Relaxed structures: C14H8Fe2N6O4S4

Hydrostatic pressure was applied to C14H8Fe2N6O4S4. The atoms and the lattice relaxed at each pressure.

C14H8Fe2N6O4S4 (P-1), spin-polarized, relaxed in HSE06+D3 (VASP):
{"group": "P-1", "cell": {"a": 8.055, "b": 8.396, "c": 8.968, "alpha": 64.07, "beta": 67.95, "gamma": 75.91}, "sites": [["C", "2i", 0.1115, 0.8761, 0.6664], ["C", "2i", 0.1135, 0.038, 0.6708], ["C", "2i", 0.2244, 0.8342, 0.5241], ["C", "2i", 0.2294, 0.1569, 0.5302], ["C", "2i", 0.3398, 0.9522, 0.3839], ["C", "2i", 0.3432, 0.1164, 0.3857], ["C", "2i", 0.4197, 0.39, 0.3008], ["Fe", "2i", 0.3714, 0.7433, 0.9813], ["H", "2i", 0.0211, 0.7818, 0.7735], ["H", "2i", 0.0267, 0.0722, 0.7803], ["H", "2i", 0.2216, 0.7066, 0.5229], ["H", "2i", 0.4255, 0.9165, 0.2752], ["N", "2i", 0.1813, 0.6318, 0.0575], ["N", "2i", 0.3223, 0.9637, 0.9706], ["N", "2i", 0.4498, 0.2515, 0.2578], ["O", "2i", 0.0456, 0.5652, 0.1295], ["O", "2i", 0.2367, 0.0943, 0.9869], ["S", "2i", 0.2613, 0.3653, 0.4994], ["S", "2i", 0.4738, 0.4183, 0.8165]]}

C14H8Fe2N6O4S4 (P-1), spin-polarized, relaxed in rVV10 (our DFT code):
{"group": "P-1", "cell": {"a": 7.795, "b": 8.288, "c": 8.817, "alpha": 64.78, "beta": 68.06, "gamma": 75.86}, "sites": [["C", "2i", 0.1028, 0.8716, 0.6742], ["C", "2i", 0.1044, 0.0372, 0.6789], ["C", "2i", 0.2193, 0.8278, 0.5284], ["C", "2i", 0.2238, 0.1567, 0.5356], ["C", "2i", 0.338, 0.9471, 0.3848], ["C", "2i", 0.3411, 0.1147, 0.387], ["C", "2i", 0.4203, 0.3936, 0.3008], ["Fe", "2i", 0.3706, 0.7502, 0.9829], ["H", "2i", 0.01, 0.7763, 0.7837], ["H", "2i", 0.0153, 0.0734, 0.7906], ["H", "2i", 0.2165, 0.6979, 0.5267], ["H", "2i", 0.4252, 0.9103, 0.2732], ["N", "2i", 0.1883, 0.6369, 0.0569], ["N", "2i", 0.3202, 0.9629, 0.9683], ["N", "2i", 0.4504, 0.252, 0.2556], ["O", "2i", 0.0494, 0.5666, 0.1304], ["O", "2i", 0.2321, 0.1002, 0.9747], ["S", "2i", 0.256, 0.3702, 0.5061], ["S", "2i", 0.4716, 0.4091, 0.8186]]}

C14H8Fe2N6O4S4 (P-1), spin-polarized, relaxed in r2SCAN+D3(BJ) (our DFT code):
{"group": "P-1", "cell": {"a": 7.847, "b": 8.336, "c": 8.8, "alpha": 64.02, "beta": 68.31, "gamma": 75.37}, "sites": [["C", "2i", 0.1069, 0.8737, 0.6704], ["C", "2i", 0.1078, 0.0376, 0.6746], ["C", "2i", 0.2231, 0.8303, 0.5264], ["C", "2i", 0.2262, 0.1562, 0.5323], ["C", "2i", 0.3409, 0.9485, 0.384], ["C", "2i", 0.3434, 0.1144, 0.3855], ["C", "2i", 0.4218, 0.39, 0.2996], ["Fe", "2i", 0.3706, 0.7492, 0.9829], ["H", "2i", 0.0148, 0.7794, 0.7788], ["H", "2i", 0.0187, 0.0734, 0.785], ["H", "2i", 0.2211, 0.7016, 0.5252], ["H", "2i", 0.4285, 0.9117, 0.274], ["N", "2i", 0.1874, 0.6391, 0.0562], ["N", "2i", 0.3218, 0.9622, 0.9704], ["N", "2i", 0.4522, 0.2498, 0.2558], ["O", "2i", 0.0513, 0.5709, 0.1287], ["O", "2i", 0.236, 0.0965, 0.9807], ["S", "2i", 0.2579, 0.3671, 0.5017], ["S", "2i", 0.4696, 0.4167, 0.8184]]}

C14H8Fe2N6O4S4 (P-1), at 2 GPa, spin-polarized, relaxed in HSE06+D3 (VASP):
{"group": "P-1", "cell": {"a": 7.639, "b": 8.154, "c": 8.466, "alpha": 64.6, "beta": 69.32, "gamma": 74.63}, "sites": [["C", "2i", 0.1001, 0.0345, 0.6811], ["C", "2i", 0.1011, 0.8687, 0.6732], ["C", "2i", 0.2191, 0.154, 0.5386], ["C", "2i", 0.2201, 0.8241, 0.5253], ["C", "2i", 0.3393, 0.9423, 0.3835], ["C", "2i", 0.3397, 0.1102, 0.3889], ["C", "2i", 0.4173, 0.3869, 0.3101], ["Fe", "2i", 0.363, 0.7505, 0.9843], ["H", "2i", 0.0077, 0.7741, 0.7809], ["H", "2i", 0.0084, 0.0721, 0.7941], ["H", "2i", 0.219, 0.6939, 0.521], ["H", "2i", 0.43, 0.9036, 0.2711], ["N", "2i", 0.1716, 0.6319, 0.0629], ["N", "2i", 0.3143, 0.9781, 0.9721], ["N", "2i", 0.4503, 0.2456, 0.2614], ["O", "2i", 0.043, 0.5484, 0.1398], ["O", "2i", 0.2323, 0.1205, 0.9799], ["S", "2i", 0.2493, 0.3659, 0.5123], ["S", "2i", 0.4689, 0.423, 0.8047]]}

C14H8Fe2N6O4S4 (P-1), at 2 GPa, spin-polarized, relaxed in rVV10 (our DFT code):
{"group": "P-1", "cell": {"a": 7.443, "b": 8.115, "c": 8.431, "alpha": 65.11, "beta": 69.32, "gamma": 75.02}, "sites": [["C", "2i", 0.0962, 0.0313, 0.6836], ["C", "2i", 0.0977, 0.8626, 0.6766], ["C", "2i", 0.2176, 0.152, 0.5388], ["C", "2i", 0.2195, 0.8176, 0.5264], ["C", "2i", 0.3408, 0.938, 0.3813], ["C", "2i", 0.3409, 0.1081, 0.3864], ["C", "2i", 0.4205, 0.3893, 0.3058], ["Fe", "2i", 0.3627, 0.7555, 0.9874], ["H", "2i", 0.0031, 0.7662, 0.7869], ["H", "2i", 0.0032, 0.0702, 0.7977], ["H", "2i", 0.2187, 0.6857, 0.5221], ["H", "2i", 0.4319, 0.8996, 0.2665], ["N", "2i", 0.1795, 0.6361, 0.0623], ["N", "2i", 0.312, 0.9735, 0.9707], ["N", "2i", 0.4534, 0.2462, 0.2557], ["O", "2i", 0.0459, 0.5524, 0.1377], ["O", "2i", 0.2228, 0.1188, 0.9681], ["S", "2i", 0.247, 0.3682, 0.5132], ["S", "2i", 0.4644, 0.4149, 0.8114]]}

C14H8Fe2N6O4S4 (P-1), at 2 GPa, spin-polarized, relaxed in r2SCAN+D3(BJ) (our DFT code):
{"group": "P-1", "cell": {"a": 7.481, "b": 8.125, "c": 8.378, "alpha": 64.44, "beta": 69.32, "gamma": 74.34}, "sites": [["C", "2i", 0.0973, 0.0315, 0.6834], ["C", "2i", 0.0989, 0.8642, 0.6761], ["C", "2i", 0.2182, 0.1514, 0.5387], ["C", "2i", 0.2201, 0.8195, 0.5263], ["C", "2i", 0.3413, 0.9387, 0.3817], ["C", "2i", 0.3414, 0.1075, 0.3867], ["C", "2i", 0.4209, 0.386, 0.3067], ["Fe", "2i", 0.3625, 0.7552, 0.9876], ["H", "2i", 0.0044, 0.0702, 0.7972], ["H", "2i", 0.0045, 0.7689, 0.7858], ["H", "2i", 0.2195, 0.6886, 0.5221], ["H", "2i", 0.4328, 0.8999, 0.2678], ["N", "2i", 0.1788, 0.638, 0.062], ["N", "2i", 0.3136, 0.9746, 0.972], ["N", "2i", 0.4539, 0.2438, 0.2571], ["O", "2i", 0.0491, 0.5544, 0.1367], ["O", "2i", 0.2279, 0.1188, 0.9719], ["S", "2i", 0.248, 0.3654, 0.5126], ["S", "2i", 0.4638, 0.4216, 0.809]]}

C14H8Fe2N6O4S4 (P-1), at 4 GPa, spin-polarized, relaxed in HSE06+D3 (VASP):
{"group": "P-1", "cell": {"a": 7.436, "b": 8.033, "c": 8.201, "alpha": 64.75, "beta": 69.98, "gamma": 73.71}, "sites": [["C", "2i", 0.0949, 0.0313, 0.6868], ["C", "2i", 0.0976, 0.8638, 0.6762], ["C", "2i", 0.2146, 0.1517, 0.5428], ["C", "2i", 0.2192, 0.8187, 0.5244], ["C", "2i", 0.3386, 0.1065, 0.3898], ["C", "2i", 0.3403, 0.9371, 0.3818], ["C", "2i", 0.4163, 0.3844, 0.315], ["Fe", "2i", 0.3582, 0.7539, 0.9865], ["H", "2i", 0.0009, 0.0703, 0.8022], ["H", "2i", 0.0031, 0.7687, 0.7843], ["H", "2i", 0.2189, 0.6876, 0.5174], ["H", "2i", 0.4335, 0.8973, 0.2669], ["N", "2i", 0.1673, 0.6313, 0.0664], ["N", "2i", 0.3106, 0.9848, 0.9742], ["N", "2i", 0.4507, 0.2422, 0.2624], ["O", "2i", 0.0447, 0.5383, 0.1441], ["O", "2i", 0.2321, 0.1336, 0.9776], ["S", "2i", 0.2433, 0.3651, 0.5195], ["S", "2i", 0.4658, 0.427, 0.7981]]}

C14H8Fe2N6O4S4 (P-1), at 4 GPa, spin-polarized, relaxed in rVV10 (our DFT code):
{"group": "P-1", "cell": {"a": 7.303, "b": 8.02, "c": 8.202, "alpha": 64.85, "beta": 69.75, "gamma": 74.15}, "sites": [["C", "2i", 0.0912, 0.0266, 0.6901], ["C", "2i", 0.093, 0.8569, 0.6811], ["C", "2i", 0.2137, 0.1481, 0.5437], ["C", "2i", 0.2163, 0.812, 0.5272], ["C", "2i", 0.3394, 0.1036, 0.388], ["C", "2i", 0.3399, 0.9327, 0.3809], ["C", "2i", 0.4204, 0.3854, 0.3107], ["Fe", "2i", 0.3608, 0.7584, 0.9897], ["H", "2i", 0.003, 0.2399, 0.2077], ["H", "2i", 0.0031, 0.9332, 0.1937], ["H", "2i", 0.215, 0.6798, 0.5207], ["H", "2i", 0.4325, 0.8939, 0.2635], ["N", "2i", 0.1782, 0.6362, 0.065], ["N", "2i", 0.3114, 0.9797, 0.9713], ["N", "2i", 0.4538, 0.242, 0.2571], ["O", "2i", 0.0491, 0.5451, 0.1405], ["O", "2i", 0.2225, 0.1299, 0.9641], ["S", "2i", 0.2422, 0.3653, 0.5203], ["S", "2i", 0.46, 0.4205, 0.8056]]}

C14H8Fe2N6O4S4 (P-1), at 4 GPa, spin-polarized, relaxed in r2SCAN+D3(BJ) (our DFT code):
{"group": "P-1", "cell": {"a": 7.322, "b": 8.018, "c": 8.141, "alpha": 64.34, "beta": 69.78, "gamma": 73.57}, "sites": [["C", "2i", 0.0925, 0.0258, 0.6897], ["C", "2i", 0.0947, 0.8575, 0.6797], ["C", "2i", 0.214, 0.1471, 0.5435], ["C", "2i", 0.2177, 0.8133, 0.5256], ["C", "2i", 0.34, 0.103, 0.3878], ["C", "2i", 0.341, 0.9332, 0.3801], ["C", "2i", 0.4201, 0.3825, 0.3119], ["Fe", "2i", 0.36, 0.7576, 0.9903], ["H", "2i", 0.0006, 0.2387, 0.2099], ["H", "2i", 0.0017, 0.9348, 0.1938], ["H", "2i", 0.2171, 0.6821, 0.5187], ["H", "2i", 0.4344, 0.8941, 0.2635], ["N", "2i", 0.1767, 0.6373, 0.0649], ["N", "2i", 0.3119, 0.9804, 0.9732], ["N", "2i", 0.4541, 0.2401, 0.2583], ["O", "2i", 0.0515, 0.5461, 0.1394], ["O", "2i", 0.2269, 0.1298, 0.9681], ["S", "2i", 0.2423, 0.3625, 0.5202], ["S", "2i", 0.4606, 0.4262, 0.8023]]}

C14H8Fe2N6O4S4 (P-1), at 6 GPa, spin-polarized, relaxed in HSE06+D3 (VASP):
{"group": "P-1", "cell": {"a": 7.304, "b": 7.948, "c": 8.01, "alpha": 64.86, "beta": 70.47, "gamma": 73.02}, "sites": [["C", "2i", 0.092, 0.0286, 0.6906], ["C", "2i", 0.096, 0.8601, 0.6777], ["C", "2i", 0.2118, 0.1499, 0.5456], ["C", "2i", 0.2192, 0.8147, 0.5228], ["C", "2i", 0.3382, 0.1039, 0.39], ["C", "2i", 0.3416, 0.9334, 0.38], ["C", "2i", 0.4155, 0.3826, 0.3183], ["Fe", "2i", 0.3543, 0.7565, 0.9879], ["H", "2i", 0.0009, 0.7647, 0.786], ["H", "2i", 0.0037, 0.9315, 0.1919], ["H", "2i", 0.2195, 0.6833, 0.5136], ["H", "2i", 0.437, 0.8928, 0.2633], ["N", "2i", 0.1638, 0.6313, 0.069], ["N", "2i", 0.3083, 0.9896, 0.9759], ["N", "2i", 0.4511, 0.2397, 0.2629], ["O", "2i", 0.0464, 0.5315, 0.1467], ["O", "2i", 0.2327, 0.1424, 0.9771], ["S", "2i", 0.2392, 0.3644, 0.5246], ["S", "2i", 0.4636, 0.4304, 0.794]]}

C14H8Fe2N6O4S4 (P-1), at 6 GPa, spin-polarized, relaxed in r2SCAN+D3(BJ) (our DFT code):
{"group": "P-1", "cell": {"a": 7.206, "b": 7.941, "c": 7.961, "alpha": 64.37, "beta": 70.22, "gamma": 73.19}, "sites": [["C", "2i", 0.0905, 0.0216, 0.6937], ["C", "2i", 0.0926, 0.8528, 0.6813], ["C", "2i", 0.2124, 0.1438, 0.5462], ["C", "2i", 0.2165, 0.8092, 0.524], ["C", "2i", 0.3402, 0.0996, 0.3879], ["C", "2i", 0.3418, 0.9293, 0.3782], ["C", "2i", 0.4204, 0.3799, 0.3149], ["Fe", "2i", 0.3569, 0.7593, 0.9927], ["H", "2i", 0.0039, 0.2436, 0.2078], ["H", "2i", 0.0044, 0.9386, 0.1877], ["H", "2i", 0.2151, 0.6782, 0.5145], ["H", "2i", 0.4368, 0.8899, 0.2597], ["N", "2i", 0.1739, 0.6368, 0.068], ["N", "2i", 0.3105, 0.984, 0.975], ["N", "2i", 0.4553, 0.2373, 0.2584], ["O", "2i", 0.0519, 0.5406, 0.1419], ["O", "2i", 0.2263, 0.1367, 0.967], ["S", "2i", 0.2395, 0.3602, 0.525], ["S", "2i", 0.4574, 0.4296, 0.7988]]}

C14H8Fe2N6O4S4 (P-1), at 8 GPa, spin-polarized, relaxed in HSE06+D3 (VASP):
{"group": "P-1", "cell": {"a": 7.206, "b": 7.858, "c": 7.882, "alpha": 64.93, "beta": 72.46, "gamma": 70.82}, "sites": [["C", "2i", 0.0902, 0.694, 0.0264], ["C", "2i", 0.0949, 0.6791, 0.8572], ["C", "2i", 0.2098, 0.548, 0.1486], ["C", "2i", 0.2189, 0.5214, 0.812], ["C", "2i", 0.3379, 0.3901, 0.1018], ["C", "2i", 0.3426, 0.3784, 0.9305], ["C", "2i", 0.415, 0.321, 0.381], ["Fe", "2i", 0.3512, 0.9892, 0.7583], ["H", "2i", 0.0009, 0.2124, 0.2383], ["H", "2i", 0.0065, 0.1867, 0.9332], ["H", "2i", 0.219, 0.5099, 0.6806], ["H", "2i", 0.4396, 0.2602, 0.8893], ["N", "2i", 0.1613, 0.0715, 0.6312], ["N", "2i", 0.307, 0.9773, 0.9931], ["N", "2i", 0.4513, 0.2631, 0.2378], ["O", "2i", 0.0482, 0.148, 0.5264], ["O", "2i", 0.2329, 0.9761, 0.1491], ["S", "2i", 0.236, 0.5287, 0.3639], ["S", "2i", 0.4614, 0.791, 0.4334]]}

C14H8Fe2N6O4S4 (P-1), at 8 GPa, spin-polarized, relaxed in rVV10 (our DFT code):
{"group": "P-1", "cell": {"a": 7.111, "b": 7.893, "c": 7.908, "alpha": 64.66, "beta": 70.4, "gamma": 73.18}, "sites": [["C", "2i", 0.0876, 0.0199, 0.698], ["C", "2i", 0.0885, 0.8496, 0.6854], ["C", "2i", 0.2106, 0.1429, 0.5492], ["C", "2i", 0.2127, 0.8054, 0.5258], ["C", "2i", 0.3389, 0.098, 0.389], ["C", "2i", 0.3398, 0.9263, 0.3786], ["C", "2i", 0.4212, 0.3805, 0.3164], ["Fe", "2i", 0.3574, 0.761, 0.9933], ["H", "2i", 0.0074, 0.9389, 0.1822], ["H", "2i", 0.0094, 0.2474, 0.2025], ["H", "2i", 0.2091, 0.6742, 0.5149], ["H", "2i", 0.4344, 0.8872, 0.2578], ["N", "2i", 0.1746, 0.6357, 0.0702], ["N", "2i", 0.311, 0.986, 0.974], ["N", "2i", 0.4551, 0.237, 0.2578], ["O", "2i", 0.0518, 0.5353, 0.1451], ["O", "2i", 0.2228, 0.1423, 0.9619], ["S", "2i", 0.2377, 0.3615, 0.529], ["S", "2i", 0.4535, 0.4277, 0.7994]]}

C14H8Fe2N6O4S4 (P-1), at 8 GPa, spin-polarized, relaxed in r2SCAN+D3(BJ) (our DFT code):
{"group": "P-1", "cell": {"a": 7.1, "b": 7.83, "c": 7.88, "alpha": 64.54, "beta": 72.89, "gamma": 70.58}, "sites": [["C", "2i", 0.089, 0.6964, 0.0197], ["C", "2i", 0.0915, 0.6824, 0.8504], ["C", "2i", 0.2108, 0.5479, 0.1428], ["C", "2i", 0.2163, 0.5227, 0.8068], ["C", "2i", 0.3402, 0.3877, 0.098], ["C", "2i", 0.3429, 0.3767, 0.9269], ["C", "2i", 0.4202, 0.3167, 0.3792], ["Fe", "2i", 0.3547, 0.9942, 0.7603], ["H", "2i", 0.0057, 0.2064, 0.2463], ["H", "2i", 0.0065, 0.1835, 0.9399], ["H", "2i", 0.2146, 0.5112, 0.6759], ["H", "2i", 0.4394, 0.2571, 0.887], ["N", "2i", 0.1715, 0.07, 0.6363], ["N", "2i", 0.3097, 0.9764, 0.9862], ["N", "2i", 0.4558, 0.2582, 0.2361], ["O", "2i", 0.052, 0.1431, 0.5362], ["O", "2i", 0.226, 0.9666, 0.1413], ["S", "2i", 0.2366, 0.528, 0.3601], ["S", "2i", 0.4551, 0.7966, 0.4315]]}
